Relaxed structures: Au2Pb

The amount of Bi in Au2Pb was varied, by putting it in place of one Pb atom in cells of 24 and 12 atoms. In each cell the atoms and the lattice relaxed.

Bi substituting for Pb in Au2Pb (Fd-3m), 12.5% Bi, relaxed in r2SCAN (VASP):
{"group": "P-43m", "cell": {"a": 8.045}, "sites": [["Au", "4e", 0.1242, 0.1242, 0.1242], ["Au", "12i", 0.1232, 0.3736, 0.3736], ["Bi", "1b", 0.5, 0.5, 0.5], ["Pb", "3d", 0, 0, 0.5], ["Pb", "4e", 0.2558, 0.2558, 0.7442]]}

Bi substituting for Pb in Au2Pb (Fd-3m), 12.5% Bi, relaxed in PBEsol (VASP):
{"group": "P-43m", "cell": {"a": 7.951}, "sites": [["Au", "4e", 0.1247, 0.1247, 0.1247], ["Au", "12i", 0.1246, 0.3746, 0.3746], ["Bi", "1b", 0.5, 0.5, 0.5], ["Pb", "3d", 0, 0, 0.5], ["Pb", "4e", 0.2531, 0.2531, 0.7469]]}

Bi substituting for Pb in Au2Pb (Fd-3m), 12.5% Bi, relaxed in LDA (SIESTA):
{"group": "P-43m", "cell": {"a": 7.878}, "sites": [["Au", "4e", 0.1248, 0.1248, 0.1248], ["Au", "12i", 0.1246, 0.3747, 0.3747], ["Bi", "1b", 0.5, 0.5, 0.5], ["Pb", "3d", 0, 0, 0.5], ["Pb", "4e", 0.2516, 0.2516, 0.7484]]}

Bi substituting for Pb in Au2Pb (Fd-3m), 25% Bi, relaxed in r2SCAN (VASP):
{"group": "P-4m2", "cell": {"a": 5.704, "c": 8.012}, "sites": [["Au", "4j", 0, 0.2486, 0.6276], ["Au", "4k", 0.2489, 0.5, 0.877], ["Bi", "1c", 0.5, 0.5, 0.5], ["Pb", "1a", 0, 0, 0], ["Pb", "2g", 0, 0.5, 0.2587]]}

Bi substituting for Pb in Au2Pb (Fd-3m), 25% Bi, relaxed in PBEsol (VASP):
{"group": "P-4m2", "cell": {"a": 5.627, "c": 7.939}, "sites": [["Au", "4j", 0, 0.2498, 0.6255], ["Au", "4k", 0.2499, 0.5, 0.8752], ["Bi", "1c", 0.5, 0.5, 0.5], ["Pb", "1a", 0, 0, 0], ["Pb", "2g", 0, 0.5, 0.2537]]}

Bi substituting for Pb in Au2Pb (Fd-3m), 25% Bi, relaxed in LDA (SIESTA):
{"group": "P-4m2", "cell": {"a": 5.574, "c": 7.871}, "sites": [["Au", "4j", 0, 0.2497, 0.6255], ["Au", "4k", 0.2498, 0.5, 0.8753], ["Bi", "1c", 0.5, 0.5, 0.5], ["Pb", "1a", 0, 0, 0], ["Pb", "2g", 0, 0.5, 0.252]]}
